Relaxed structures: Ru2NiAg

In Ru2NiAg, one Ru atom in 18 was replaced by In or Ir. All runs used one cell of 36 atoms, in which the atoms and the lattice relaxed.

Ru2NiAg (Cmmm), relaxed in r2SCAN:
{"group": "Cmmm", "cell": {"a": 5.134, "b": 8.09, "c": 2.635}, "sites": [["Ag", "2d", 0, 0, 0.5], ["Ni", "2c", 0, 0.5, 0.5], ["Ru", "4e", 0.25, 0.25, 0]]}

Ru2NiAg (Cmmm), relaxed in PBEsol:
{"group": "Cmmm", "cell": {"a": 5.137, "b": 7.98, "c": 2.625}, "sites": [["Ag", "2d", 0, 0, 0.5], ["Ni", "2c", 0, 0.5, 0.5], ["Ru", "4e", 0.25, 0.25, 0]]}

Ru2NiAg (Cmmm), relaxed in HSE06:
{"group": "Cmmm", "cell": {"a": 5.068, "b": 8.161, "c": 2.623}, "sites": [["Ag", "2d", 0, 0, 0.5], ["Ni", "2c", 0, 0.5, 0.5], ["Ru", "4e", 0.25, 0.25, 0]]}

Ru2NiAg (Cmmm), relaxed in HISS:
{"group": "Cmmm", "cell": {"a": 5.043, "b": 8.186, "c": 2.608}, "sites": [["Ag", "2d", 0, 0, 0.5], ["Ni", "2c", 0, 0.5, 0.5], ["Ru", "4e", 0.25, 0.25, 0]]}

In substituting for Ru in Ru2NiAg (Cmmm), 1 in 18, relaxed in r2SCAN:
{"group": "P2/m", "cell": {"a": 8.141, "b": 7.931, "c": 8.751, "beta": 117.49}, "sites": [["Ag", "1e", 0.5, 0.5, 0], ["Ag", "2j", 0.5, 0.1675, 0], ["Ag", "2n", 0.1645, 0.5, 0.3295], ["Ag", "4o", 0.1652, 0.1683, 0.3328], ["In", "1g", 0.5, 0, 0.5], ["Ni", "1b", 0, 0.5, 0], ["Ni", "2i", 0, 0.1752, 0], ["Ni", "2n", 0.3334, 0.5, 0.6666], ["Ni", "4o", 0.3242, 0.1734, 0.6691], ["Ru", "1c", 0, 0, 0.5], ["Ru", "2k", 0, 0.3424, 0.5], ["Ru", "2l", 0.5, 0.3481, 0.5], ["Ru", "2m", 0.1661, 0, 0.8256], ["Ru", "2m", 0.3051, 0, 0.1336], ["Ru", "4o", 0.1692, 0.3409, 0.8366], ["Ru", "4o", 0.3353, 0.3288, 0.1696]]}

In substituting for Ru in Ru2NiAg (Cmmm), 1 in 18, relaxed in PBEsol:
{"group": "P2/m", "cell": {"a": 8.021, "b": 7.906, "c": 8.719, "beta": 117.19}, "sites": [["Ag", "1e", 0.5, 0.5, 0], ["Ag", "2j", 0.5, 0.1674, 0], ["Ag", "2n", 0.1635, 0.5, 0.3299], ["Ag", "4o", 0.1653, 0.1683, 0.3325], ["In", "1g", 0.5, 0, 0.5], ["Ni", "1b", 0, 0.5, 0], ["Ni", "2i", 0, 0.1736, 0], ["Ni", "2n", 0.332, 0.5, 0.6665], ["Ni", "4o", 0.3256, 0.1732, 0.6693], ["Ru", "1c", 0, 0, 0.5], ["Ru", "2k", 0, 0.3393, 0.5], ["Ru", "2l", 0.5, 0.348, 0.5], ["Ru", "2m", 0.1664, 0, 0.8285], ["Ru", "2m", 0.3096, 0, 0.1387], ["Ru", "4o", 0.169, 0.3386, 0.8364], ["Ru", "4o", 0.3348, 0.3306, 0.1688]]}

In substituting for Ru in Ru2NiAg (Cmmm), 1 in 18, relaxed in HSE06 (doubtful: the cells may differ in a second way, such as a distortion that only some of them made, so their differences needn't come from the stated change):
{"group": "P2/m", "cell": {"a": 8.287, "b": 7.861, "c": 8.711, "beta": 118.13}, "sites": [["Ag", "1e", 0.5, 0.5, 0], ["Ag", "2j", 0.5, 0.1676, 0], ["Ag", "2n", 0.169, 0.5, 0.3283], ["Ag", "4o", 0.1634, 0.1685, 0.333], ["In", "1g", 0.5, 0, 0.5], ["Ni", "1b", 0, 0.5, 0], ["Ni", "2i", 0, 0.1732, 0], ["Ni", "2n", 0.3373, 0.5, 0.6668], ["Ni", "4o", 0.3229, 0.1721, 0.6685], ["Ru", "1c", 0, 0, 0.5], ["Ru", "2k", 0, 0.3511, 0.5], ["Ru", "2l", 0.5, 0.3462, 0.5], ["Ru", "2m", 0.1648, 0, 0.8193], ["Ru", "2m", 0.2976, 0, 0.1235], ["Ru", "4o", 0.1696, 0.3485, 0.8409], ["Ru", "4o", 0.3385, 0.321, 0.1731]]}

In substituting for Ru in Ru2NiAg (Cmmm), 1 in 18, relaxed in HISS (doubtful: the cells may differ in a second way, such as a distortion that only some of them made, so their differences needn't come from the stated change):
{"group": "P2/m", "cell": {"a": 8.364, "b": 7.8, "c": 8.715, "beta": 118.41}, "sites": [["Ag", "1e", 0.5, 0.5, 0], ["Ag", "2j", 0.5, 0.1673, 0], ["Ag", "2n", 0.1717, 0.5, 0.3265], ["Ag", "4o", 0.1628, 0.1687, 0.3339], ["In", "1g", 0.5, 0, 0.5], ["Ni", "1b", 0, 0.5, 0], ["Ni", "2i", 0, 0.171, 0], ["Ni", "2n", 0.3405, 0.5, 0.6665], ["Ni", "4o", 0.3245, 0.171, 0.6688], ["Ru", "1c", 0, 0, 0.5], ["Ru", "2k", 0, 0.3579, 0.5], ["Ru", "2l", 0.5, 0.3456, 0.5], ["Ru", "2m", 0.1634, 0, 0.8133], ["Ru", "2m", 0.2942, 0, 0.1189], ["Ru", "4o", 0.1699, 0.3513, 0.8482], ["Ru", "4o", 0.3406, 0.3152, 0.1752]]}

Ir substituting for Ru in Ru2NiAg (Cmmm), 1 in 18, relaxed in r2SCAN:
{"group": "P2/m", "cell": {"a": 8.076, "b": 7.911, "c": 8.71, "beta": 117.55}, "sites": [["Ag", "1e", 0.5, 0.5, 0], ["Ag", "2j", 0.5, 0.1675, 0], ["Ag", "2n", 0.1646, 0.5, 0.3328], ["Ag", "4o", 0.1672, 0.1668, 0.3329], ["Ir", "1g", 0.5, 0, 0.5], ["Ni", "1b", 0, 0.5, 0], ["Ni", "2i", 0, 0.1689, 0], ["Ni", "2n", 0.3323, 0.5, 0.6668], ["Ni", "4o", 0.3359, 0.1664, 0.6667], ["Ru", "1c", 0, 0, 0.5], ["Ru", "2k", 0, 0.3318, 0.5], ["Ru", "2l", 0.5, 0.3401, 0.5], ["Ru", "2m", 0.1678, 0, 0.8352], ["Ru", "2m", 0.3249, 0, 0.1566], ["Ru", "4o", 0.1669, 0.3339, 0.8317], ["Ru", "4o", 0.3321, 0.3343, 0.1659]]}

Ir substituting for Ru in Ru2NiAg (Cmmm), 1 in 18, relaxed in PBEsol:
{"group": "P2/m", "cell": {"a": 7.966, "b": 7.882, "c": 8.691, "beta": 117.22}, "sites": [["Ag", "1e", 0.5, 0.5, 0], ["Ag", "2j", 0.5, 0.1672, 0], ["Ag", "2n", 0.1649, 0.5, 0.3328], ["Ag", "4o", 0.167, 0.1668, 0.3329], ["Ir", "1g", 0.5, 0, 0.5], ["Ni", "1b", 0, 0.5, 0], ["Ni", "2i", 0, 0.1684, 0], ["Ni", "2n", 0.3325, 0.5, 0.6668], ["Ni", "4o", 0.335, 0.1666, 0.6667], ["Ru", "1c", 0, 0, 0.5], ["Ru", "2k", 0, 0.332, 0.5], ["Ru", "2l", 0.5, 0.3387, 0.5], ["Ru", "2m", 0.1674, 0, 0.8344], ["Ru", "2m", 0.3268, 0, 0.1589], ["Ru", "4o", 0.1669, 0.3335, 0.8321], ["Ru", "4o", 0.3328, 0.3339, 0.1665]]}

Ir substituting for Ru in Ru2NiAg (Cmmm), 1 in 18, relaxed in HSE06 (doubtful: the cells may differ in a second way, such as a distortion that only some of them made, so their differences needn't come from the stated change):
{"group": "P2/m", "cell": {"a": 8.248, "b": 7.809, "c": 8.721, "beta": 118.21}, "sites": [["Ag", "1e", 0.5, 0.5, 0], ["Ag", "2j", 0.5, 0.1679, 0], ["Ag", "2n", 0.1552, 0.5, 0.3363], ["Ag", "4o", 0.1716, 0.1672, 0.3304], ["Ir", "1g", 0.5, 0, 0.5], ["Ni", "1b", 0, 0.5, 0], ["Ni", "2i", 0, 0.1717, 0], ["Ni", "2n", 0.3195, 0.5, 0.6694], ["Ni", "4o", 0.3466, 0.1673, 0.6674], ["Ru", "1c", 0, 0, 0.5], ["Ru", "2k", 0, 0.3011, 0.5], ["Ru", "2l", 0.5, 0.3554, 0.5], ["Ru", "2m", 0.1698, 0, 0.8549], ["Ru", "2m", 0.3278, 0, 0.1583], ["Ru", "4o", 0.1686, 0.3328, 0.8329], ["Ru", "4o", 0.3227, 0.3425, 0.1548]]}

Ir substituting for Ru in Ru2NiAg (Cmmm), 1 in 18, relaxed in HISS (doubtful: the cells may differ in a second way, such as a distortion that only some of them made, so their differences needn't come from the stated change):
{"group": "P2/m", "cell": {"a": 8.307, "b": 7.773, "c": 8.71, "beta": 118.46}, "sites": [["Ag", "1e", 0.5, 0.5, 0], ["Ag", "2j", 0.5, 0.1676, 0], ["Ag", "2n", 0.153, 0.5, 0.3372], ["Ag", "4o", 0.1724, 0.1675, 0.3306], ["Ir", "1g", 0.5, 0, 0.5], ["Ni", "1b", 0, 0.5, 0], ["Ni", "2i", 0, 0.1723, 0], ["Ni", "2n", 0.3137, 0.5, 0.67], ["Ni", "4o", 0.3513, 0.1675, 0.6675], ["Ru", "1c", 0, 0, 0.5], ["Ru", "2k", 0, 0.2961, 0.5], ["Ru", "2l", 0.5, 0.36, 0.5], ["Ru", "2m", 0.1706, 0, 0.8608], ["Ru", "2m", 0.3267, 0, 0.1577], ["Ru", "4o", 0.1694, 0.3323, 0.834], ["Ru", "4o", 0.3174, 0.3443, 0.1491]]}
